Relaxed structures: TiSiC2

In TiSiC2, every Ti atom was replaced by Zr, Mo, Sn or W. Each began in the structure of TiSiC2, and the atoms and the lattice relaxed within its symmetry.

SnSiC2 (P-4m2), held on the lattice of TiSiC2, relaxed in PBEsol (VASP):
{"group": "P-4m2", "cell": {"a": 3.178, "c": 4.607}, "sites": [["C", "2g", 0, 0.5, 0.2097], ["Si", "1a", 0, 0, 0], ["Sn", "1c", 0.5, 0.5, 0.5]]}
